Trigonal BiSbSe2 from first principles

This crystal was modelled from BiSbTe2 (P3m1) by replacing Te by Se.

How was it computed?
The geometry is from PBE+D3(BJ) (VASP, 450 eV cutoff) under symmetry constraints.

Computing times, on virtual CPUs of a shared server
Method | k-points | One run
PBE+D3(BJ) (VASP) | 9×9×1 | 4.1 min on 1 CPU
r2SCAN+rVV10 (VASP) | 9×9×1 | 29 min on 1 CPU
One run is the wall time to compute the 12-atom cell from scratch, at fixed geometry with those k-points, plus any analysis of its bands, orbitals and charges, which differs between methods.

What does the calculation predict?
Property | PBE+D3(BJ)
Formation energy (eV/atom) | −0.244
Volume per atom (Å³) | 28.45

It has no band gap in PBE+D3(BJ).

Where are the atoms?
The crystal is trigonal (P3m1). Its primitive cell in POSCAR format:
BiSbSe2
1.0
3.5483 -2.0486 0
0 4.0972 0
0 0 23.4846
Sb Se Bi
3 6 3
Direct
0 0 0.5387
0.6667 0.3333 0.7144
0.6667 0.3333 0.2847
0.3333 0.6667 0.2062
0 0 0.7941
0.3333 0.6667 0.9466
0 0 0.0528
0.3333 0.6667 0.6488
0 0 0.3506
0.6667 0.3333 0.8784
0.6667 0.3333 0.1207
0.3333 0.6667 0.4637